Relaxed structures: TaW2

Biaxial strain was applied to TaW2 in the (001) plane. Positive strain is tensile. Indices refer to the conventional cell of the ordered crystal (Fmmm). On the cubic axes of the simpler crystal in which Ta and W aren't told apart, (001) is of the type {110}. The atoms and the rest of the lattice relaxed, so that the only stress is the imposed one.

TaW2 (Fmmm), relaxed in PBE (our DFT code):
{"group": "Fmmm", "cell": {"a": 3.216, "b": 4.574, "c": 13.628}, "sites": [["Ta", "4b", 0, 0, 0.5], ["W", "8i", 0, 0, 0.1692]]}

TaW2 (Fmmm), -0.75% biaxial strain in the (001) plane, relaxed in PBE (our DFT code):
{"group": "Fmmm", "cell": {"a": 3.192, "b": 4.539, "c": 13.724}, "sites": [["Ta", "4b", 0, 0, 0.5], ["W", "8i", 0, 0, 0.1691]]}

TaW2 (Fmmm), -0.75% biaxial strain in the (001) plane, relaxed in LDA (VASP):
{"group": "Fmmm", "cell": {"a": 3.139, "b": 4.463, "c": 13.525}, "sites": [["Ta", "4b", 0, 0, 0.5], ["W", "8i", 0, 0, 0.1691]]}

TaW2 (Fmmm), -0.75% biaxial strain in the (001) plane, relaxed in r2SCAN (our DFT code):
{"group": "Fmmm", "cell": {"a": 3.176, "b": 4.521, "c": 13.651}, "sites": [["Ta", "4b", 0, 0, 0.5], ["W", "8i", 0, 0, 0.1692]]}

TaW2 (Fmmm), +0.75% biaxial strain in the (001) plane, relaxed in PBE (our DFT code):
{"group": "Fmmm", "cell": {"a": 3.24, "b": 4.608, "c": 13.532}, "sites": [["Ta", "4b", 0, 0, 0.5], ["W", "8i", 0, 0, 0.1692]]}

TaW2 (Fmmm), +0.75% biaxial strain in the (001) plane, relaxed in LDA (VASP):
{"group": "Fmmm", "cell": {"a": 3.187, "b": 4.531, "c": 13.327}, "sites": [["Ta", "4b", 0, 0, 0.5], ["W", "8i", 0, 0, 0.1692]]}

TaW2 (Fmmm), +0.75% biaxial strain in the (001) plane, relaxed in r2SCAN (our DFT code):
{"group": "Fmmm", "cell": {"a": 3.224, "b": 4.589, "c": 13.457}, "sites": [["Ta", "4b", 0, 0, 0.5], ["W", "8i", 0, 0, 0.1693]]}

TaW2 (Fmmm), +1.5% biaxial strain in the (001) plane, relaxed in PBE (our DFT code):
{"group": "Fmmm", "cell": {"a": 3.264, "b": 4.642, "c": 13.434}, "sites": [["Ta", "4b", 0, 0, 0.5], ["W", "8i", 0, 0, 0.1692]]}

TaW2 (Fmmm), +1.5% biaxial strain in the (001) plane, relaxed in LDA (VASP):
{"group": "Fmmm", "cell": {"a": 3.211, "b": 4.564, "c": 13.228}, "sites": [["Ta", "4b", 0, 0, 0.5], ["W", "8i", 0, 0, 0.1693]]}

TaW2 (Fmmm), +1.5% biaxial strain in the (001) plane, relaxed in r2SCAN (our DFT code):
{"group": "Fmmm", "cell": {"a": 3.248, "b": 4.623, "c": 13.359}, "sites": [["Ta", "4b", 0, 0, 0.5], ["W", "8i", 0, 0, 0.1693]]}

TaW2 (Fmmm), +1.5% biaxial strain in the (001) plane, relaxed in PBEsol (CP2K):
{"group": "Fmmm", "cell": {"a": 3.23, "b": 4.596, "c": 13.306}, "sites": [["Ta", "4b", 0, 0, 0.5], ["W", "8i", 0, 0, 0.1691]]}

TaW2 (Fmmm), +1.5% biaxial strain in the (001) plane, other dimensions held, relaxed in PBE (our DFT code):
{"group": "Fmmm", "cell": {"a": 3.264, "b": 4.642, "c": 13.628}, "sites": [["Ta", "4b", 0, 0, 0.5], ["W", "8i", 0, 0, 0.1693]]}

TaW2 (Fmmm), +1.5% biaxial strain in the (001) plane, other dimensions held, relaxed in LDA (VASP):
{"group": "Fmmm", "cell": {"a": 3.211, "b": 4.564, "c": 13.427}, "sites": [["Ta", "4b", 0, 0, 0.5], ["W", "8i", 0, 0, 0.1694]]}

TaW2 (Fmmm), +1.5% biaxial strain in the (001) plane, other dimensions held, relaxed in r2SCAN (our DFT code):
{"group": "Fmmm", "cell": {"a": 3.248, "b": 4.623, "c": 13.555}, "sites": [["Ta", "4b", 0, 0, 0.5], ["W", "8i", 0, 0, 0.1694]]}
